Relaxed structures from a DFT study of P on O's site in TiO2 (I41/amd)

They can include metastable forms and reference structures, such as a clean host or a free molecule. Learned potentials proposed many of the starting structures, and made any amorphous part.

A periodic cell (O95PTi48, charge +7), relaxed in r2SCAN:
144
Lattice="0 -7.5551 9.58 0 7.5551 9.58 -11.3326 -7.5551 0" pbc="T T T"
P -9.473 -6.507 0.685
O -3.78 -2.825 0.785
Ti -7.361 -4.567 1.192
O -5.618 -4.761 1.587
O -1.919 -0.866 1.577
O -11.288 -8.567 3.12
O -7.577 -4.659 3.135
O -3.774 -4.723 3.188
O -3.779 -0.91 3.182
Ti -5.619 -4.704 3.637
Ti -1.937 -0.911 3.622
Ti -9.441 -8.471 3.72
Ti -9.362 -4.71 3.732
O -9.492 -6.586 4.002
O -5.738 -6.592 3.987
O -5.665 -2.816 4.003
O -1.899 -2.817 3.993
O -1.806 0.966 3.98
O -9.388 -8.487 5.582
O -9.352 -4.7 5.592
O -5.617 -4.705 5.581
O -1.798 -4.711 5.577
O -5.689 -0.921 5.589
O -1.884 -0.925 5.566
O -1.925 2.848 5.589
Ti -5.565 0.96 5.943
Ti -9.422 -10.441 5.993
Ti -9.402 -6.599 6.014
Ti -5.664 -6.598 5.97
Ti -9.407 -2.768 6.014
Ti -5.626 -2.8 5.998
Ti -1.882 -2.837 5.969
Ti -1.846 0.953 5.964
O -11.307 -10.252 6.347
O -11.293 -6.571 6.379
O -7.532 -6.592 6.39
O -3.741 -6.615 6.387
O -11.308 -2.89 6.382
O -7.528 -2.824 6.404
O -3.737 -2.8 6.401
O -3.749 0.952 6.362
O -1.842 0.976 7.945
O -9.476 -10.584 7.975
O -9.418 -6.582 7.969
O -5.654 -6.632 7.96
O -1.873 -6.431 8.017
O -1.813 -3.003 7.986
O -9.43 -2.759 7.973
O -5.635 -2.796 7.983
O -5.579 0.923 7.978
O -1.874 4.686 7.965
Ti -7.547 -10.375 8.349
Ti -11.321 -10.142 8.274
Ti -11.296 -6.536 8.334
Ti -11.322 -2.925 8.305
Ti -7.345 0.97 8.31
Ti -7.528 -6.605 8.376
Ti -3.824 -6.602 8.41
Ti -7.521 -2.823 8.352
Ti -3.746 -2.839 8.386
Ti -3.669 0.944 8.398
O -7.588 -8.5 8.781
O -3.701 -8.481 8.783
O -11.313 -8.434 8.75
O -11.299 -4.724 8.813
O -7.517 -4.698 8.789
O -3.832 -4.717 8.803
O -3.667 -0.951 8.775
O -7.484 -0.896 8.799
O -3.759 2.838 8.778
O -0.12 6.539 8.783
O -11.292 -10.508 10.202
O -11.227 -13.967 10.252
O -7.642 -10.366 10.39
O -7.552 -6.601 10.359
O -3.853 -6.603 10.372
O -11.268 -2.859 10.407
O -7.676 -2.813 10.387
O -3.786 -2.83 10.374
O -3.71 0.942 10.356
O -0.022 0.916 10.374
O -7.798 0.991 10.392
Ti -3.709 2.84 10.74
Ti -11.33 -8.47 10.806
Ti -7.558 -8.455 10.77
Ti -3.846 -8.499 10.757
Ti -11.329 -4.782 10.827
Ti -7.574 -4.737 10.761
Ti -3.887 -4.716 10.761
Ti -7.411 -1.041 10.754
Ti -3.713 -0.951 10.751
Ti -0.167 6.433 10.826
O -9.553 -0.4 10.904
O -9.472 -12.655 11.003
Ti -0.181 -4.573 11.03
O -5.653 -0.887 11.136
O -9.462 -8.53 11.158
O -5.687 -8.529 11.178
O -9.45 -4.755 11.172
O -1.952 -4.762 11.201
O -5.71 -4.669 11.194
O -1.869 -1.022 11.188
O -1.874 2.862 11.184
O -0.005 -0.957 12.743
O -7.644 -0.95 12.669
O -11.299 -12.117 12.811
O -7.564 -8.466 12.75
O -7.577 -4.715 12.764
O -3.823 -4.719 12.791
O -3.796 -0.908 12.757
O -0.003 2.829 12.767
Ti -9.434 -8.557 13.122
Ti -9.448 -4.647 13.126
Ti -5.682 -8.496 13.183
Ti -5.728 -4.684 13.207
Ti -5.659 -0.921 13.186
Ti -1.907 -0.944 13.189
Ti -1.898 2.871 13.173
Ti -2.032 -4.692 13.261
O -9.445 -6.607 13.515
O -9.416 -10.379 13.568
O -5.681 -6.594 13.594
O -9.444 -2.813 13.56
O -5.707 -2.802 13.575
O -1.941 -2.812 13.588
O -1.897 0.953 13.59
O -9.428 -8.493 15.141
O -9.459 -4.713 15.134
O -5.663 -0.922 15.135
O -5.705 -4.702 15.182
O -1.803 -0.918 15.188
Ti -9.414 -6.606 15.335
Ti -1.939 0.977 15.516
Ti -5.645 -2.809 15.574
Ti -1.9 -2.797 15.582
O -7.562 -2.791 15.989
O -3.775 -2.792 15.964
O -11.188 -6.638 16.058
O -7.656 -6.586 16.073
O -5.658 -2.781 17.556
Ti -0.153 0.684 17.856
Ti -3.775 -2.823 17.963
O -9.491 -6.454 18.267
O -7.383 -4.71 18.396

A periodic cell (O95PTi48, charge +6, atomic moments summing to 0.7 μB), relaxed in r2SCAN:
144
Lattice="0 -7.5551 9.58 0 7.5551 9.58 -11.3326 -7.5551 0" pbc="T T T"
O -3.661 -2.872 0.804
Ti -7.491 -4.724 1.177
O -1.749 -0.381 1.394
O -5.652 -4.667 1.603
O -3.704 -0.998 3.078
O -0.048 -1.005 3.14
O -7.558 -4.716 3.187
O -3.781 -4.746 3.177
Ti -9.413 -8.502 3.627
Ti -9.417 -4.723 3.626
Ti -5.665 -4.7 3.597
Ti -1.876 -0.943 3.721
O -9.507 -6.612 3.991
O -5.691 -6.615 3.994
O -5.652 -2.83 3.995
O -1.896 -2.835 3.986
O -1.896 0.939 4.021
O -9.464 -8.504 5.572
O -9.462 -4.722 5.572
O -5.634 -4.731 5.586
O -1.909 -4.727 5.561
O -1.889 -0.962 5.588
O -5.669 -0.946 5.554
O -1.893 2.841 5.589
Ti -5.782 -6.615 5.915
Ti -9.443 -10.399 5.99
Ti -9.492 -6.614 5.959
Ti -1.891 -2.893 6.014
Ti -9.441 -2.826 5.989
Ti -5.688 -2.849 5.991
Ti -1.899 0.94 6.01
O -7.59 -6.613 6.361
O -7.563 -2.83 6.381
O -3.778 -2.811 6.398
O -0.013 -2.829 6.405
O -3.769 0.939 6.375
O -0.026 0.94 6.383
O -0.011 4.705 6.407
O -3.677 -6.616 6.488
O -5.65 0.941 7.927
O -9.455 -10.415 7.972
O -9.482 -6.612 7.953
O -5.766 -6.613 7.961
O -1.89 -2.954 7.982
O -5.675 -2.854 7.975
O -9.454 -2.811 7.974
O -1.901 0.939 7.975
O -1.888 4.835 7.984
Ti -4.018 -6.615 8.274
Ti -3.791 -2.825 8.335
Ti -7.567 -10.396 8.38
Ti -7.671 -6.612 8.408
Ti -11.327 -2.845 8.361
Ti -7.565 -2.828 8.382
Ti 0 -2.838 8.359
Ti -7.471 0.944 8.394
Ti -3.782 0.939 8.357
Ti -0.027 0.934 8.361
O -7.6 -8.501 8.786
O -3.882 -8.475 8.835
O -1.88 -6.617 8.803
O -3.881 -4.76 8.835
O -7.603 -4.723 8.788
O -3.782 -0.96 8.775
O -0.02 -0.965 8.774
O -7.529 -0.943 8.782
O -3.782 2.836 8.778
O -0.021 2.843 8.775
O -11.221 -12.345 8.875
O -11.219 -0.882 8.884
O -11.32 -6.619 10.344
P -2.142 -6.617 10.302
O -3.819 0.937 10.348
O -7.614 -10.399 10.366
O -7.604 -6.612 10.37
O -7.61 -2.825 10.367
O -3.669 -2.807 10.382
O -0.076 -2.817 10.388
O -7.454 0.943 10.353
O -0.069 4.691 10.392
O -3.696 -6.618 10.485
Ti -11.15 -12.124 10.791
Ti -4.007 -8.702 10.783
Ti -7.668 -8.512 10.751
Ti -7.669 -4.713 10.752
Ti -4.009 -4.534 10.783
Ti -11.149 -1.115 10.791
Ti -7.491 -0.944 10.757
Ti -3.776 -0.904 10.777
Ti -0.028 -0.908 10.775
Ti -3.778 2.777 10.778
Ti -0.027 2.778 10.776
O -1.75 -5.298 10.974
O -5.737 -8.55 11.149
O -9.408 -12.412 11.169
O -9.483 -8.524 11.19
O -9.482 -4.708 11.19
O -5.739 -4.685 11.152
O -5.652 -1.004 11.184
O -1.896 -0.909 11.169
O -9.409 -0.818 11.171
O -1.895 2.78 11.171
O -3.697 -4.673 12.655
O -0.046 -4.672 12.718
O -7.561 -8.477 12.768
O -7.561 -4.744 12.774
O -7.558 -0.956 12.769
O -3.779 -0.933 12.755
O -0.015 -0.943 12.759
O -0.014 2.824 12.761
Ti -1.896 -1.017 13.13
Ti -1.9 2.891 13.128
Ti -9.468 -8.512 13.19
Ti -5.711 -8.502 13.199
Ti -9.473 -4.71 13.192
Ti -5.719 -4.718 13.2
Ti -5.66 -0.971 13.177
Ti -1.879 -4.734 13.3
O -5.574 -6.613 13.533
O -1.884 0.938 13.521
O -9.448 -10.39 13.575
O -9.451 -6.613 13.585
O -9.449 -2.835 13.573
O -5.649 -2.843 13.573
O -1.888 -2.844 13.568
O -5.672 -4.726 15.134
O -1.91 -0.95 15.142
O -9.503 -8.494 15.17
O -9.502 -4.731 15.169
O -5.631 -0.943 15.168
Ti -1.889 0.94 15.338
Ti -9.354 -6.615 15.519
Ti -5.636 -6.614 15.526
Ti -5.687 -2.825 15.574
Ti -1.888 -2.784 15.597
O -7.539 -6.615 15.92
O -3.776 -2.866 15.98
O -7.564 -2.84 15.961
O -0.138 0.939 16.069
O -9.366 -6.613 17.537
O -5.673 -2.821 17.553
Ti -11.14 -6.614 17.887
Ti -3.785 -2.853 17.916
O -7.529 -4.725 18.361

A periodic cell (O47PTi24, charge +5), relaxed in r2SCAN:
72
Lattice="0 0 9.58 -7.5551 7.5551 0 -9.4438 -1.8888 4.79" pbc="T T T"
Ti -3.871 2.868 1.205
Ti -7.707 6.419 1.27
O -5.717 2.791 1.637
O -9.454 6.749 1.58
O -7.603 2.748 3.194
O -3.8 2.812 3.211
O -7.525 6.441 3.174
O -11.306 6.641 3.157
Ti -5.584 -0.972 3.6
Ti -5.688 2.744 3.601
Ti -9.487 2.95 3.579
Ti -9.456 6.69 3.612
O -5.689 0.921 4.007
O -1.778 0.99 3.969
O -5.661 4.648 4.029
O -13.183 4.734 3.987
O -9.464 4.748 3.984
O -9.5 0.778 4.176
O -5.457 -0.95 5.56
O -5.85 2.798 5.632
O -13.4 2.876 5.608
O -9.33 2.916 5.588
O -9.526 6.665 5.558
Ti -1.925 1.023 5.945
Ti -5.564 0.902 5.969
Ti -9.633 1.198 6.008
Ti -5.672 4.623 6.037
Ti -13.092 4.723 5.967
Ti -9.425 4.842 6.009
O -7.61 0.428 6.301
O -15.141 5.247 6.313
O -11.399 1.014 6.376
O -3.787 1.054 6.367
O -11.305 4.642 6.396
O -7.558 4.892 6.423
P -8.275 -0.938 6.823
O -1.943 0.941 7.941
O -5.732 1.012 7.92
O -9.43 1.139 7.927
O -13.261 4.692 7.929
O -9.452 4.843 7.991
O -5.698 4.789 7.986
O -7.789 -0.927 8.338
Ti -11.377 1.02 8.402
Ti -3.815 0.996 8.405
Ti -11.334 4.755 8.414
Ti -7.563 4.847 8.368
Ti -7.549 1.174 8.452
Ti -15.053 4.539 8.49
O -11.364 2.878 8.805
O -3.821 2.872 8.808
O -7.573 2.951 8.772
O -11.421 6.649 8.765
O -7.577 6.771 8.962
O -7.567 0.906 10.281
O -15.061 4.795 10.305
O -11.345 0.986 10.358
O -3.809 0.984 10.351
O -7.514 4.691 10.418
O -11.328 4.761 10.378
Ti -11.361 6.663 10.733
Ti -11.368 2.881 10.791
Ti -7.504 -0.952 10.91
Ti -7.596 2.806 10.856
O -9.457 -0.906 11.149
O -5.657 -0.887 11.162
O -13.252 2.83 11.193
O -9.465 2.859 11.195
O -7.553 -0.973 12.742
O -11.347 2.8 12.794
Ti -9.531 -0.923 13.005
Ti -13.245 2.845 13.186

A periodic cell (O95PTi48, charge +5), relaxed in r2SCAN:
144
Lattice="0 -7.5551 9.58 0 7.5551 9.58 -11.3326 -7.5551 0" pbc="T T T"
O -3.721 -2.835 0.786
Ti -7.388 -4.741 1.141
O -9.463 -5.256 1.45
O -5.624 -4.652 1.581
O -1.914 -0.858 1.572
P -10.124 -6.618 1.953
O -11.279 -8.692 3.115
O -7.599 -4.689 3.11
O -3.778 -4.751 3.18
O -3.765 -0.943 3.18
O -9.666 -6.62 3.475
Ti -5.64 -4.721 3.603
Ti -5.674 -0.961 3.604
Ti -1.915 -0.956 3.617
Ti -9.39 -8.687 3.685
Ti -9.393 -4.55 3.686
O -5.74 -6.622 3.963
O -5.674 -2.845 3.998
O -1.901 -2.846 3.992
O -1.755 0.933 3.97
O -9.416 -8.43 5.5
O -9.418 -4.804 5.501
O -5.662 -4.733 5.557
O -1.874 -4.731 5.576
O -5.668 -0.961 5.576
O -1.89 -0.953 5.56
O -1.891 2.82 5.56
Ti -5.683 -6.622 5.949
Ti -9.422 -10.477 6.043
Ti -1.906 -2.859 5.976
Ti -9.422 -2.761 6.043
Ti -5.654 -2.84 5.987
Ti -5.611 0.932 5.955
Ti -1.885 0.933 5.962
Ti -9.426 -6.619 6.179
O -11.322 -10.35 6.389
O -11.326 -6.619 6.399
O -7.556 -6.618 6.393
O -3.802 -6.62 6.362
O -11.323 -2.883 6.392
O -7.558 -2.888 6.398
O -3.772 -2.838 6.392
O -3.751 0.934 6.37
O -1.913 -6.626 7.94
O -5.634 0.935 7.946
O -9.452 -10.47 7.977
O -9.438 -6.621 8.008
O -5.664 -6.621 7.956
O -1.869 -2.91 7.977
O -9.452 -2.769 7.976
O -5.662 -2.836 7.982
O -1.89 0.939 7.963
O -1.871 4.776 7.976
Ti -0.012 -2.804 8.335
Ti -0.013 4.686 8.338
Ti -7.538 -10.393 8.386
Ti -7.476 -6.62 8.427
Ti -3.781 -6.619 8.381
Ti -7.537 -2.847 8.384
Ti -3.775 -2.847 8.385
Ti -7.497 0.934 8.362
Ti -3.789 0.937 8.389
Ti -0.072 0.941 8.364
O -7.556 -8.515 8.798
O -3.801 -8.505 8.783
O -7.555 -4.724 8.798
O -3.797 -4.737 8.782
O -7.517 -0.951 8.763
O -3.738 -0.957 8.781
O -0.005 -0.966 8.769
O -3.743 2.828 8.783
O 0.001 2.839 8.771
O -0.033 -4.877 8.914
O -0.028 6.738 8.913
O -7.328 0.935 10.337
O -0.033 0.935 10.343
O -11.256 -10.358 10.368
O -7.692 -10.426 10.379
O -7.507 -6.62 10.376
O -3.852 -6.621 10.36
O -11.265 -2.883 10.371
O -3.727 -2.853 10.363
O -7.691 -2.813 10.38
O -3.783 0.933 10.366
Ti -7.388 -0.947 10.722
Ti -11.322 -8.456 10.798
Ti -7.569 -8.527 10.776
Ti -3.851 -8.509 10.755
Ti -11.322 -4.784 10.797
Ti -7.567 -4.718 10.778
Ti -3.851 -4.738 10.753
Ti -0.176 -4.534 10.782
Ti -3.713 -0.963 10.753
Ti -3.714 2.826 10.755
Ti -0.178 6.403 10.785
O -9.464 -0.428 11.033
O -5.685 -8.581 11.18
O -9.447 -8.439 11.189
O -9.447 -4.799 11.189
O -1.914 -4.82 11.153
O -5.685 -4.66 11.18
O -5.624 -1.035 11.162
O -1.865 -0.974 11.181
O -1.866 2.834 11.182
O -11.278 -12.103 12.694
O -7.598 -0.996 12.691
O -11.325 -8.494 12.763
O -7.557 -8.494 12.765
O -11.325 -4.742 12.764
O -7.557 -4.744 12.765
O -3.765 -4.747 12.76
O -3.777 -0.934 12.76
Ti -9.435 -8.443 13.154
Ti -9.437 -4.793 13.154
Ti -5.675 -4.727 13.184
Ti -1.917 -4.726 13.197
Ti -5.636 -0.967 13.184
Ti -1.887 -0.958 13.18
Ti -1.888 2.829 13.179
O -9.418 -10.33 13.585
O -9.432 -6.618 13.609
O -5.649 -6.622 13.564
O -9.416 -2.906 13.586
O -5.671 -2.843 13.579
O -1.9 -2.844 13.57
O -1.9 0.933 13.566
O -5.661 -0.955 15.138
O -9.434 -8.501 15.188
O -9.434 -4.735 15.19
O -5.67 -4.727 15.156
O -1.877 -0.96 15.155
Ti -1.968 0.932 15.524
Ti -9.356 -6.618 15.607
Ti -5.655 -2.85 15.567
Ti -1.907 -2.833 15.559
O 0.001 0.936 15.916
O -7.519 -6.622 15.955
O -7.559 -2.794 15.978
O -3.773 -2.85 15.974
O -9.418 -6.619 17.55
O -5.664 -2.849 17.564
Ti -0.021 0.932 17.744
Ti -3.779 -2.835 17.967
O -7.518 -4.733 18.343

A periodic cell (O47PTi24, charge +5), relaxed in r2SCAN:
72
Lattice="0 0 9.58 -7.5551 7.5551 0 -9.4438 -1.8888 4.79" pbc="T T T"
P -1.769 0.957 0.806
Ti -3.919 2.952 1.177
Ti -7.353 6.322 1.274
O -5.66 2.738 1.562
O -9.248 7.111 1.57
O -3.707 2.875 3.101
O -11.253 6.588 3.089
O -7.526 2.785 3.184
O -7.535 6.479 3.194
Ti -5.651 -0.969 3.596
Ti -5.655 2.84 3.611
Ti -9.432 2.886 3.574
Ti -9.406 6.626 3.67
O -5.598 0.935 3.966
O -1.832 0.965 3.999
O -13.151 4.707 3.993
O -9.438 4.718 3.99
O -5.596 4.704 4.001
O -9.385 0.859 4.166
O -5.611 -0.954 5.54
O -13.129 2.832 5.61
O -5.73 2.82 5.569
O -9.403 2.925 5.627
O -9.443 6.64 5.566
Ti -5.691 0.936 5.902
Ti -1.9 0.977 5.974
Ti -9.288 1.213 6.036
Ti -5.642 4.704 5.994
Ti -13.13 4.758 5.983
Ti -9.391 4.82 6.047
O -11.176 0.483 6.348
O -3.814 0.967 6.318
O -7.565 0.754 6.364
O -11.281 4.75 6.416
O -15.045 4.791 6.392
O -7.522 4.762 6.423
O -1.947 0.929 7.889
O -5.722 0.959 7.938
O -9.458 1.077 7.967
O -13.191 4.724 7.974
O -5.646 4.746 7.993
O -9.401 4.831 8.001
Ti -3.889 0.952 8.209
Ti -7.577 0.888 8.407
Ti -15.044 4.707 8.421
Ti -11.306 4.75 8.37
Ti -7.512 4.667 8.38
Ti -11.331 0.977 8.483
O -7.615 -0.969 8.79
O -7.551 2.83 8.785
O -3.843 2.81 8.796
O -11.318 2.871 8.812
O -11.413 6.646 8.796
O -7.479 6.715 8.992
O -3.386 0.942 10.295
O -7.585 0.891 10.357
O -11.345 0.962 10.377
O -7.524 4.62 10.421
O -15.079 4.705 10.381
O -11.197 4.745 10.412
Ti -7.59 -1.006 10.788
Ti -7.593 2.698 10.79
Ti -11.325 2.852 10.795
Ti -11.466 6.513 10.762
O -5.663 -0.888 11.131
O -9.455 -0.945 11.199
O -13.194 2.847 11.192
O -9.433 2.805 11.209
O -7.534 -0.972 12.76
O -11.298 2.751 12.785
Ti -9.465 -0.945 13.112
Ti -13.198 2.83 13.145

A periodic cell (O95PTi48, charge +7), relaxed in r2SCAN:
144
Lattice="0 -7.5551 9.58 0 7.5551 9.58 -11.3326 -7.5551 0" pbc="T T T"
O -3.66 -2.875 0.806
Ti -7.501 -4.724 1.18
O -1.69 -0.354 1.408
O -5.662 -4.671 1.6
O -3.698 -1 3.073
O -7.562 -4.729 3.195
O -3.788 -4.742 3.17
O -0.05 -1.045 3.168
Ti -5.669 -4.703 3.6
Ti -5.719 -0.952 3.626
Ti -9.397 -8.51 3.652
Ti -9.406 -4.731 3.651
Ti -1.881 -0.948 3.736
O -9.523 -6.618 4
O -5.688 -6.617 3.996
O -5.655 -2.835 3.998
O -1.908 -2.845 3.992
O -1.891 0.935 4.027
O -9.449 -8.512 5.591
O -9.452 -4.723 5.588
O -5.63 -4.73 5.588
O -1.903 -4.733 5.56
O -5.664 -0.95 5.555
O -1.895 -0.967 5.599
O -1.899 2.836 5.6
Ti -5.789 -6.619 5.912
Ti -5.625 0.938 5.943
Ti -9.431 -10.411 5.996
Ti -9.482 -6.618 5.964
Ti -5.685 -2.853 5.996
Ti -1.896 -2.904 6.017
Ti -9.431 -2.82 5.988
Ti -1.907 0.935 6.017
O -7.587 -6.615 6.356
O -7.561 -2.833 6.386
O -3.772 -2.817 6.407
O -0.01 -2.824 6.41
O -3.77 0.934 6.379
O -0.024 0.934 6.377
O -0.009 4.692 6.409
O -3.683 -6.618 6.488
O -5.65 0.941 7.931
O -9.46 -10.46 7.983
O -9.485 -6.617 7.954
O -5.767 -6.616 7.964
O -1.879 -2.998 7.99
O -5.672 -2.86 7.981
O -9.46 -2.767 7.983
O -1.902 0.937 7.977
O -1.876 4.875 7.989
Ti -11.325 -10.358 8.34
Ti -4.021 -6.62 8.277
Ti -11.32 -2.887 8.343
Ti -3.783 -2.834 8.343
Ti -0.03 0.93 8.33
Ti -7.557 -10.402 8.387
Ti -7.67 -6.612 8.409
Ti -7.558 -2.825 8.387
Ti -7.476 0.942 8.391
Ti -3.788 0.937 8.366
O -7.618 -8.506 8.785
O -3.882 -8.469 8.847
O -1.866 -6.619 8.815
O -3.883 -4.77 8.847
O -7.62 -4.72 8.785
O -3.773 -0.967 8.773
O -0.027 -0.974 8.756
O -7.524 -0.94 8.786
O -3.77 2.838 8.773
O -0.024 2.846 8.755
O -11.209 -12.452 8.993
O -11.2 -0.771 9.001
O -11.314 -6.618 10.321
P -2.147 -6.62 10.31
O -3.834 0.936 10.346
O -7.624 -10.403 10.37
O -7.597 -6.612 10.365
O -7.617 -2.825 10.367
O -3.662 -2.809 10.386
O -0.064 -2.776 10.396
O -7.486 0.941 10.354
O -0.065 4.652 10.393
O -3.688 -6.621 10.508
Ti -7.675 -8.512 10.746
Ti -7.673 -4.709 10.749
Ti -11.154 -12.026 10.842
Ti -4.023 -8.708 10.79
Ti -4.02 -4.532 10.789
Ti -11.151 -1.208 10.845
Ti -7.498 -0.941 10.76
Ti -3.79 -0.906 10.77
Ti -0.035 -0.871 10.8
Ti -0.035 2.747 10.796
Ti -3.793 2.777 10.774
O -1.692 -5.328 10.985
O -5.747 -8.567 11.15
O -9.423 -12.396 11.19
O -9.487 -8.516 11.189
O -9.486 -4.715 11.189
O -5.745 -4.673 11.152
O -5.661 -1.007 11.181
O -1.902 -0.899 11.166
O -9.42 -0.842 11.196
O -1.901 2.768 11.166
O -3.692 -4.679 12.652
O -0.048 -4.642 12.747
O -3.787 -0.943 12.75
O -7.563 -8.479 12.772
O -7.563 -4.745 12.772
O -7.558 -0.951 12.777
O -0.021 -0.929 12.755
O -0.02 2.807 12.754
Ti -1.911 -1.027 13.123
Ti -1.915 2.894 13.121
Ti -9.462 -8.518 13.187
Ti -9.469 -4.715 13.187
Ti -5.724 -4.719 13.205
Ti -5.66 -0.976 13.18
Ti -1.885 -4.738 13.316
O -5.572 -6.616 13.533
O -1.922 0.935 13.505
O -9.444 -10.39 13.578
O -9.44 -6.614 13.566
O -9.445 -2.843 13.579
O -5.652 -2.843 13.578
O -1.899 -2.841 13.57
O -5.666 -4.728 15.136
O -1.907 -0.953 15.14
O -9.504 -8.497 15.162
O -9.506 -4.736 15.164
O -5.626 -0.95 15.169
Ti -1.923 0.936 15.312
Ti -9.318 -6.615 15.495
Ti -5.681 -2.83 15.581
Ti -1.891 -2.782 15.599
O -7.525 -6.618 15.908
O -3.771 -2.871 15.988
O -7.56 -2.847 15.971
O -0.138 0.933 16.021
O -9.371 -6.609 17.496
O -5.669 -2.818 17.562
Ti -11.156 -6.615 17.796
Ti -3.778 -2.852 17.923
O -7.523 -4.731 18.366

A periodic cell (O47PTi24, charge +7), relaxed in HSE06:
72
Lattice="0 0 9.58 -7.5551 7.5551 0 -9.4438 -1.8888 4.79" pbc="T T T"
Ti -3.912 2.845 1.197
Ti -7.74 6.446 1.195
O -5.745 2.855 1.646
O -9.493 6.723 1.552
O -7.528 6.576 3.075
O -7.659 2.675 3.172
O -3.838 2.861 3.191
O -11.274 6.68 3.157
Ti -5.474 -0.932 3.543
Ti -9.502 3.159 3.496
Ti -5.77 2.803 3.572
Ti -9.389 6.777 3.603
O -7.619 -0.814 3.888
O -5.545 0.96 4.036
O -1.802 1.031 4.024
O -5.737 4.696 3.985
O -13.109 4.76 4
O -9.449 4.853 3.97
O -9.353 -0.729 5.445
O -9.462 2.763 5.388
P -7.607 -0.84 5.464
O -5.927 -0.899 5.591
O -5.745 2.849 5.601
O -13.353 2.862 5.584
O -9.374 6.678 5.561
Ti -13.088 4.622 5.941
Ti -5.471 1.091 5.956
Ti -1.854 1.052 5.959
Ti -5.657 4.721 6.003
Ti -9.415 4.832 5.994
O -15.239 5.262 6.103
O -7.598 0.574 6.203
Ti -9.66 1.135 6.19
O -11.336 4.786 6.341
O -3.713 0.937 6.379
O -11.425 0.955 6.405
O -7.582 4.698 6.387
O -5.707 1.024 7.889
O -9.42 1.146 7.948
O -13.321 4.694 7.854
O -9.495 4.692 7.915
O -5.698 4.804 7.945
O -1.893 1.121 8.004
Ti -7.565 4.637 8.309
Ti -7.522 1.007 8.438
Ti -3.837 1.018 8.424
Ti -11.503 1.059 8.419
Ti -15.108 4.628 8.441
Ti -11.361 4.765 8.37
O -7.568 -0.925 8.763
O -7.531 2.849 8.787
O -11.41 2.892 8.793
O -3.838 2.877 8.812
O -7.736 6.548 8.773
O -11.347 6.657 8.775
O -7.595 0.96 10.302
O -3.919 0.973 10.341
O -15.114 4.717 10.293
O -11.437 4.788 10.333
O -11.333 0.997 10.362
O -7.524 4.72 10.383
Ti -7.551 -0.94 10.571
Ti -11.364 6.636 10.701
Ti -7.62 2.821 10.805
Ti -11.368 2.898 10.771
O -9.48 3.011 11.137
O -13.248 2.847 11.198
O -9.317 -0.959 11.287
O -5.807 -0.92 11.304
O -11.323 2.771 12.746
Ti -9.618 -1.207 13.092
Ti -13.242 2.855 13.139

A periodic cell (O47PTi24, charge +6, net moment 1 μB), relaxed in HSE06:
72
Lattice="0 0 9.58 -7.5551 7.5551 0 -9.4438 -1.8888 4.79" pbc="T T T"
P -2.112 0.959 0.72
Ti -4.022 3.055 1.171
Ti -7.339 6.4 1.183
O -9.256 7.195 1.39
O -5.732 2.854 1.571
O -3.688 2.921 3.035
O -11.235 6.553 3.014
O -7.572 6.508 3.104
O -7.539 2.801 3.172
Ti -5.564 -0.953 3.599
Ti -9.46 2.812 3.563
Ti -5.707 2.863 3.597
Ti -9.382 6.522 3.633
O -5.545 0.96 3.98
O -1.856 0.953 3.974
O -13.163 4.738 3.985
O -9.431 4.694 3.967
O -5.623 4.721 3.989
O -9.31 0.904 4.069
O -5.53 -0.912 5.519
O -5.639 2.827 5.549
O -9.418 6.604 5.493
O -13.18 2.899 5.573
O -9.492 2.865 5.575
Ti -1.868 0.951 5.766
Ti -5.64 0.969 5.892
Ti -9.242 1.119 5.949
Ti -9.394 4.738 5.998
Ti -5.66 4.726 5.979
Ti -13.131 4.793 5.981
O -11.172 0.401 6.173
O -7.496 0.844 6.333
O -7.542 4.686 6.392
O -15.049 4.823 6.374
O -11.289 4.755 6.404
O -3.639 0.964 6.514
O -9.474 1.026 7.877
O -5.734 0.966 7.941
O -5.657 4.731 7.946
O -9.407 4.83 7.949
O -13.205 4.742 7.952
Ti -4.003 0.98 8.301
Ti -11.293 4.755 8.323
Ti -7.64 0.944 8.396
Ti -11.345 1.048 8.426
Ti -15.058 4.705 8.38
Ti -7.531 4.7 8.354
O -7.623 -0.951 8.785
O -1.849 0.956 8.803
O -7.572 2.832 8.785
O -3.877 2.829 8.834
O -11.303 2.875 8.76
O -11.421 6.652 8.816
O -7.395 6.666 8.9
O -7.64 0.916 10.327
O -11.367 0.966 10.285
O -15.181 4.725 10.34
O -11.231 4.702 10.359
O -7.603 4.677 10.369
O -3.671 0.955 10.468
Ti -7.613 -0.985 10.702
Ti -11.564 6.431 10.72
Ti -11.351 2.835 10.785
Ti -7.65 2.761 10.761
O -5.726 -0.973 11.103
O -9.461 2.807 11.202
O -13.21 2.899 11.176
O -9.577 -0.941 11.303
O -7.449 -0.924 12.731
O -11.33 2.739 12.74
Ti -9.207 -0.947 13.148
Ti -13.221 2.869 13.122
